Relaxed structures: TiSiC2

Biaxial strain was applied to TiSiC2 in the (0001) plane. Positive strain is tensile. Indices refer to the conventional cell of the ordered crystal (R3m). The atoms and the rest of the lattice relaxed, so that the only stress is the imposed one.

TiSiC2 (R3m), -0.75% biaxial strain in the (0001) plane, relaxed in PBEsol (Quantum ESPRESSO):
{"group": "R3m", "cell": {"a": 3.145, "c": 16.052}, "sites": [["C", "3a", 0, 0, 0.0054], ["C", "3a", 0, 0, 0.4933], ["Si", "3a", 0, 0, 0.3749], ["Ti", "3a", 0, 0, 0.8764]]}

TiSiC2 (R3m), -0.75% biaxial strain in the (0001) plane, relaxed in PBE (VASP):
{"group": "R3m", "cell": {"a": 3.169, "c": 16.189}, "sites": [["C", "3a", 0, 0, 0.507], ["C", "3a", 0, 0, 0.9943], ["Si", "3a", 0, 0, 0.625], ["Ti", "3a", 0, 0, 0.1237]]}

TiSiC2 (R3m), -0.75% biaxial strain in the (0001) plane, relaxed in r2SCAN (GPAW):
{"group": "R3m", "cell": {"a": 3.162, "c": 16.094}, "sites": [["C", "3a", 0, 0, 0.5067], ["C", "3a", 0, 0, 0.9944], ["Si", "3a", 0, 0, 0.6249], ["Ti", "3a", 0, 0, 0.124]]}

TiSiC2 (R3m), +0.75% biaxial strain in the (0001) plane, relaxed in PBEsol (Quantum ESPRESSO):
{"group": "R3m", "cell": {"a": 3.193, "c": 15.922}, "sites": [["C", "3a", 0, 0, 0.0054], ["C", "3a", 0, 0, 0.4941], ["Si", "3a", 0, 0, 0.3748], ["Ti", "3a", 0, 0, 0.8757]]}

TiSiC2 (R3m), +0.75% biaxial strain in the (0001) plane, relaxed in PBE (VASP):
{"group": "R3m", "cell": {"a": 3.217, "c": 16.062}, "sites": [["C", "3a", 0, 0, 0.5062], ["C", "3a", 0, 0, 0.9944], ["Si", "3a", 0, 0, 0.625], ["Ti", "3a", 0, 0, 0.1244]]}

TiSiC2 (R3m), +0.75% biaxial strain in the (0001) plane, relaxed in r2SCAN (GPAW):
{"group": "R3m", "cell": {"a": 3.21, "c": 15.97}, "sites": [["C", "3a", 0, 0, 0.0055], ["C", "3a", 0, 0, 0.4941], ["Si", "3a", 0, 0, 0.3751], ["Ti", "3a", 0, 0, 0.8753]]}

TiSiC2 (R3m), +1.5% biaxial strain in the (0001) plane, relaxed in PBEsol (Quantum ESPRESSO):
{"group": "R3m", "cell": {"a": 3.217, "c": 15.856}, "sites": [["C", "3a", 0, 0, 0.5054], ["C", "3a", 0, 0, 0.9946], ["Si", "3a", 0, 0, 0.6253], ["Ti", "3a", 0, 0, 0.1247]]}

TiSiC2 (R3m), +1.5% biaxial strain in the (0001) plane, relaxed in PBE (VASP):
{"group": "R3m", "cell": {"a": 3.241, "c": 15.998}, "sites": [["C", "3a", 0, 0, 0.5058], ["C", "3a", 0, 0, 0.9944], ["Si", "3a", 0, 0, 0.6251], ["Ti", "3a", 0, 0, 0.1247]]}

TiSiC2 (R3m), +1.5% biaxial strain in the (0001) plane, relaxed in r2SCAN (GPAW):
{"group": "R3m", "cell": {"a": 3.234, "c": 15.908}, "sites": [["C", "3a", 0, 0, 0.5055], ["C", "3a", 0, 0, 0.9945], ["Si", "3a", 0, 0, 0.6249], ["Ti", "3a", 0, 0, 0.125]]}

TiSiC2 (R3m), +1.5% biaxial strain in the (0001) plane, other dimensions held, relaxed in PBEsol (Quantum ESPRESSO):
{"group": "R3m", "cell": {"a": 3.217, "c": 15.987}, "sites": [["C", "3a", 0, 0, 0.5057], ["C", "3a", 0, 0, 0.9946], ["Si", "3a", 0, 0, 0.6251], ["Ti", "3a", 0, 0, 0.1245]]}

TiSiC2 (R3m), +1.5% biaxial strain in the (0001) plane, other dimensions held, relaxed in PBE (VASP):
{"group": "R3m", "cell": {"a": 3.241, "c": 16.126}, "sites": [["C", "3a", 0, 0, 0.506], ["C", "3a", 0, 0, 0.9945], ["Si", "3a", 0, 0, 0.625], ["Ti", "3a", 0, 0, 0.1246]]}

TiSiC2 (R3m), +1.5% biaxial strain in the (0001) plane, other dimensions held, relaxed in r2SCAN (GPAW):
{"group": "R3m", "cell": {"a": 3.234, "c": 16.033}, "sites": [["C", "3a", 0, 0, 0.5057], ["C", "3a", 0, 0, 0.9946], ["Si", "3a", 0, 0, 0.6248], ["Ti", "3a", 0, 0, 0.1249]]}
